Relaxed structures: LaNiSn2

In LaNiSn2, every Ni atom was replaced by Fe or Cu. Each began in the structure of LaNiSn2, and the atoms and the lattice relaxed within its symmetry.

LaFeSn2 (Cmcm), spin-polarized, unstable to distortion according to a learned potential, relaxed in PBEsol (VASP):
{"group": "Cmcm", "cell": {"a": 4.567, "b": 17.769, "c": 4.61}, "sites": [["Fe", "4c", 0, 0.3133, 0.75], ["La", "4c", 0, 0.1101, 0.75], ["Sn", "4c", 0, 0.2505, 0.25], ["Sn", "4c", 0, 0.4513, 0.75]]}

LaCuSn2 (Cmcm), relaxed in r2SCAN (VASP):
{"group": "Cmcm", "cell": {"a": 4.565, "b": 18.79, "c": 4.562}, "sites": [["Cu", "4c", 0, 0.3224, 0.25], ["La", "4c", 0, 0.1062, 0.25], ["Sn", "4c", 0, 0.2497, 0.75], ["Sn", "4c", 0, 0.4561, 0.25]]}

LaCuSn2 (Cmcm), relaxed in PBEsol (VASP):
{"group": "Cmcm", "cell": {"a": 4.45, "b": 18.628, "c": 4.56}, "sites": [["Cu", "4c", 0, 0.3232, 0.75], ["La", "4c", 0, 0.106, 0.75], ["Sn", "4c", 0, 0.2508, 0.25], ["Sn", "4c", 0, 0.4568, 0.75]]}
